Crystal record: Cs2Ga2As2O (C2/m)

The starting structure is a calculated one from the Alexandria database (agm004556201).

How was it computed?
The geometry is from r2SCAN (VASP, 520 eV cutoff) under symmetry constraints. Single-point runs followed with the hybrid HSE06 (VASP). Values from PBEsol (VASP) and the machine-learned potential SevenNet-l3i5 follow a separate relaxation.

Computing times, on virtual CPUs of a shared Intel Xeon server
Method | k-points | One run
r2SCAN (VASP) | 7×7×4 | 3.2 min on 6 CPUs
PBEsol (VASP) | 7×7×4 | 3 min on 2 CPUs
r2SCAN+D3(BJ) (VASP) | 7×7×4 | 8 min on 2 CPUs
OFR2 (VASP) | 7×7×4 | 2.9 min on 8 CPUs
r2SCANh (VASP) | 4×4×2 | 5.4 min on 16 CPUs
HSE06 (VASP) | 4×4×2 | 5 min on 16 CPUs
SevenNet-l3i5 | n/a | under 1 s on 1 CPU
One run is the wall time to compute the 7-atom cell from scratch, at fixed geometry with those k-points, plus any analysis of its bands, orbitals and charges, which differs between methods.

Where are the atoms?
The crystal is monoclinic (C2/m). Its primitive cell in POSCAR format:
Cs2Ga2As2O
1.0
6.1791 -2.0591 -0.0096
6.1791 2.0591 -0.0096
-4.3154 0 7.3832
O Ga As Cs
1 2 2 2
Direct
0 0 0
0.1675 0.1675 0.0516
0.8325 0.8325 0.9484
0.2083 0.2083 0.7867
0.7917 0.7917 0.2133
0.4386 0.4386 0.6728
0.5614 0.5614 0.3272

What is known of its stability?
At 0 K, PBEsol finds no imaginary vibration at the zone centre.

What does the calculation predict?
Band gap (eV): r2SCAN gives 1.31, HSE06 gives 1.71, PBEsol gives 0.94
Formation energy (eV/atom): r2SCAN gives −0.994, PBEsol gives −0.866, SevenNet-l3i5 gives −0.787
Volume per atom (Å³): r2SCAN gives 26.82, PBEsol gives 25.94, SevenNet-l3i5 gives 28.26
Bulk modulus (GPa): r2SCAN gives 31, PBEsol gives 30, SevenNet-l3i5 gives 19
Harmonic-mean electron mass (m_e): r2SCAN gives 0.300, PBEsol gives 0.272
Shear modulus (GPa): r2SCAN gives 21, PBEsol gives 20, SevenNet-l3i5 gives 9

In r2SCAN the gap is indirect; the valence edge is mainly As p; the conduction edge is mainly Ga s and As p.